LaMnAu2 (P4/mmm)

The starting structure is that of MnZn (Pm-3m), with Zn replaced by Au and half of the Mn replaced by La in one ordered arrangement.

PBEsol: plane-wave DFT (Quantum ESPRESSO), gave the structure
PET-OMat-S: machine-learned potential, relaxed for itself
r2SCAN: meta-GGA DFT (VASP), at the PBEsol geometry

Computing times, on virtual CPUs of a shared server
Method | k-points | One run
PBEsol (Quantum ESPRESSO) | 10×10×5 | 2.8 min on 2 CPUs
r2SCAN (VASP) | 10×10×5 | not given
PET-OMat-S | n/a | under 1 s on 1 CPU
One run is the wall time to compute the 4-atom cell from scratch, at fixed geometry with those k-points, plus any analysis of its bands, orbitals and charges, which differs between methods.

A machine-learned potential finds that this structure, once disturbed, distorts and gains at least 9 meV per atom. The density of states is a broadened average over interpolated bands, and can be 20% or more from the value at the Fermi level itself. The formation energy's elemental references include antiferromagnetic fcc Mn. The Fermi velocity is from interpolated bands, which at times puts it 10 to 20% too low. Bulk LaMnAu2 was computed with parallel spins. At its relaxed geometry under PBEsol, the lower of two antiparallel starts ends within 15 meV per magnetic atom, so the true order is left open.

Property | Method and value
Formation energy (eV/atom) | PBEsol gives −0.314, PET-OMat-S gives −0.393
Spin moment per atom (μB) | PBEsol gives 1.03, r2SCAN gives 1.07
Volume per atom (Å³) | PBEsol gives 20.05, PET-OMat-S gives 21.43
Bulk modulus (GPa) | PET-OMat-S gives 77
Density of states at E_F (states/eV per atom) | PBEsol gives 0.65, r2SCAN gives 0.56
Mean Fermi velocity (10⁵ m/s) | PBEsol gives 4.4, r2SCAN gives 5.1

It has no band gap in PBEsol.

At 0 K, PET-OMat-S finds it unstable, with imaginary vibration in a supercell of 64 atoms (down to 36i cm⁻¹).

The crystal is tetragonal (P4/mmm). Its primitive cell in extended XYZ format, in Å:
4
Lattice="-3.332 0 0 0 -3.332 0 0 0 7.2255" pbc="T T T"
Mn 0 0 0
La 0 0 3.613
Au -1.666 -1.666 1.437
Au -1.666 -1.666 5.789